Tetragonal LaPtSn3 from first principles

This crystal was derived from LaPtGe3 (I4mm) by replacing Ge by Sn.

Method
Structure relaxed by r2SCAN in our DFT code. Relaxed separately: PBEsol (our DFT code), the machine-learned potential PET-OMAD-S and N12 (VASP).

Computing times, on virtual CPUs of a shared Intel Xeon server
Method | k-points | One run
r2SCAN (our DFT code) | 8×8×8 | 2.4 min on 1 CPU
PBEsol (our DFT code) | 8×8×8 | 1.7 min on 1 CPU
N12 (VASP) | 8×8×8 | not given
r2SCAN+SOC (our DFT code) | 8×8×8 | 4 min on 2 CPUs
HSE06 (our DFT code) | 7×7×7 | 2.6 min on 6 CPUs
PET-OMAD-S | n/a | under 1 s on 1 CPU
One run is the wall time to compute the 5-atom cell from scratch, at fixed geometry with those k-points, plus any analysis of its bands, orbitals and charges, which differs between methods.

A machine-learned potential finds that this structure, once disturbed, distorts and gains at least 12 meV per atom. N12 is a nonseparable gradient functional of the Minnesota family, fitted to molecules and solids. The density of states is a broadened average over interpolated bands, and can be 20% or more from the value at the Fermi level itself.

Properties
Property | Method and value
Formation energy (eV/atom) | r2SCAN gives −0.702, PBEsol gives −0.692, PET-OMAD-S gives −0.672, N12 gives −0.736
Volume per atom (Å³) | r2SCAN gives 25.80, PBEsol gives 25.18, PET-OMAD-S gives 25.12, N12 gives 25.00
Bulk modulus (GPa) | PBEsol gives 81
Density of states at E_F (states/eV per atom) | r2SCAN gives 0.27, PBEsol gives 0.30, N12 gives 0.34
Highest phonon at Γ (cm⁻¹) | r2SCAN gives 194, PBEsol gives 201, PET-OMAD-S gives 199

It has no band gap in r2SCAN. It has none in HSE06 either.

Stability
At 0 K, r2SCAN finds no imaginary vibration at the zone centre, though PET-OMAD-S finds it unstable against strain.

Structure
data_LaPtSn3
_symmetry_space_group_name_H-M 'I4mm'
_symmetry_Int_Tables_number 107
_cell_length_a 4.893
_cell_length_b 4.893
_cell_length_c 10.775
_cell_angle_alpha 90
_cell_angle_beta 90
_cell_angle_gamma 90
loop_
_atom_site_label
_atom_site_fract_x
_atom_site_fract_y
_atom_site_fract_z
Sn1 0 0 0.4206
Sn2 0 0.5 0.2559
La1 0 0 0.9899
Pt1 0 0 0.6614